Orthorhombic LiBiSCl2 from first principles

LiBiSCl2 was modelled from CuBiSCl2 (Cmcm) by replacing Cu by Li.

Method
The geometry is from r2SCAN+D3(BJ) (VASP, 520 eV cutoff) under symmetry constraints. Single-point runs followed with the hybrid HSE06 (VASP). Values from PBE+D3(BJ) (GPAW) and the machine-learned potential SevenNet-l3i5+D3(BJ) follow a separate relaxation.

Computing times, on virtual CPUs of a shared server
Method | k-points | One run
r2SCAN+D3(BJ) (VASP) | 7×7×3 | not given
r2SCAN+D3(BJ) (GPAW) | 7×7×3 | 4.3 min on 8 CPUs
PBE+D3(BJ) (GPAW) | 7×7×3 | 2.9 min on 2 CPUs
r2SCAN (GPAW) | 7×7×3 | 7.2 min on 4 CPUs
HSE06 (VASP) | 4×4×2 | not given
SevenNet-l3i5+D3(BJ) | n/a | under 1 s on 1 CPU
One run is the wall time to compute the 10-atom cell from scratch, at fixed geometry with those k-points, plus any analysis of its bands, orbitals and charges, which differs between methods.

Spin-orbit coupling is left out of the properties listed below, though the crystal holds Bi. The formation energy's elemental references include the S8 molecule.

Structure
data_LiBiSCl2
_symmetry_space_group_name_H-M 'Cmcm'
_symmetry_Int_Tables_number 63
_cell_length_a 3.872
_cell_length_b 12.264
_cell_length_c 9.085
_cell_angle_alpha 90
_cell_angle_beta 90
_cell_angle_gamma 90
loop_
_atom_site_label
_atom_site_fract_x
_atom_site_fract_y
_atom_site_fract_z
S1 0 0.0647 0.75
Cl1 0 0.6411 0.0525
Li1 0 0 0
Bi1 0 0.2948 0.25

Li has 4 Cl at 2.64 and 2 S at 2.41 Å; Bi has 2 Cl at 2.86 and 2 S at 2.59 Å.

Properties
Property | r2SCAN+D3(BJ) | HSE06 | PBE+D3(BJ) | SevenNet-l3i5+D3(BJ)
Band gap (eV) | 2.75 | 3.17 | 2.40 | n/a
Formation energy (eV/atom) | −1.323 | n/a | −1.234 | −1.227
Volume per atom (Å³) | 21.57 | n/a | 21.37 | 21.30
Bulk modulus (GPa) | n/a | n/a | 38 | 33
Harmonic-mean electron mass (m_e) | 0.417 | n/a | 0.413 | n/a
Shear modulus (GPa) | n/a | n/a | 21 | 17

In r2SCAN+D3(BJ) the gap is indirect; the valence edge is mainly S p and Cl p; the conduction edge is mainly Bi p.

Stability
At 0 K, PBE+D3(BJ) finds no imaginary vibration at the zone centre.